Relaxed structures: Ni2HfGe2

One point defect at a time was put into Ni2HfGe2: Ni vacancy; Ge-on-Ni antisite. The perfect cell has 25 atoms. Its lattice was held, and the atoms relaxed.

A neutral Ni vacancy in Ni2HfGe2 (I4/mmm), 25-atom cell, relaxed in r2SCAN:
{"group": "I-4", "cell": {"a": 8.526, "c": 9.933}, "sites": [["Ge", "4e", 0, 0, 0.3789], ["Ge", "8g", 0.0879, 0.6788, 0.1304], ["Ge", "8g", 0.0989, 0.6997, 0.8835], ["Hf", "2a", 0, 0, 0], ["Hf", "8g", 0.104, 0.7021, 0.5048], ["Ni", "2d", 0, 0.5, 0.75], ["Ni", "8g", 0.1039, 0.1961, 0.2508], ["Ni", "8g", 0.1062, 0.1983, 0.7542]]}

A neutral Ni vacancy in Ni2HfGe2 (I4/mmm), 25-atom cell, relaxed in PBEsol:
{"group": "I-4", "cell": {"a": 8.486, "c": 9.914}, "sites": [["Ge", "4e", 0, 0, 0.379], ["Ge", "8g", 0.0865, 0.6749, 0.1329], ["Ge", "8g", 0.0987, 0.6987, 0.8857], ["Hf", "2a", 0, 0, 0], ["Hf", "8g", 0.1047, 0.7034, 0.5052], ["Ni", "2d", 0, 0.5, 0.75], ["Ni", "8g", 0.1047, 0.1945, 0.2496], ["Ni", "8g", 0.1065, 0.1986, 0.7552]]}

A neutral Ge-on-Ni antisite in Ni2HfGe2 (I4/mmm), 25-atom cell, relaxed in r2SCAN:
{"group": "I-4", "cell": {"a": 8.526, "c": 9.933}, "sites": [["Ge", "2c", 0, 0.5, 0.25], ["Ge", "4e", 0, 0, 0.3798], ["Ge", "8g", 0.1012, 0.705, 0.8683], ["Ge", "8g", 0.1055, 0.7144, 0.1061], ["Hf", "2a", 0, 0, 0], ["Hf", "8g", 0.096, 0.6983, 0.5046], ["Ni", "2d", 0, 0.5, 0.75], ["Ni", "8g", 0.0929, 0.2142, 0.2551], ["Ni", "8g", 0.1018, 0.1959, 0.7473]]}

A neutral Ge-on-Ni antisite in Ni2HfGe2 (I4/mmm), 25-atom cell, relaxed in PBEsol:
{"group": "I-4", "cell": {"a": 8.486, "c": 9.914}, "sites": [["Ge", "2c", 0, 0.5, 0.25], ["Ge", "4e", 0, 0, 0.3801], ["Ge", "8g", 0.1002, 0.7056, 0.8682], ["Ge", "8g", 0.1053, 0.7144, 0.1056], ["Hf", "2a", 0, 0, 0], ["Hf", "8g", 0.0963, 0.6983, 0.5043], ["Ni", "2d", 0, 0.5, 0.75], ["Ni", "8g", 0.093, 0.2138, 0.2553], ["Ni", "8g", 0.103, 0.1956, 0.7465]]}
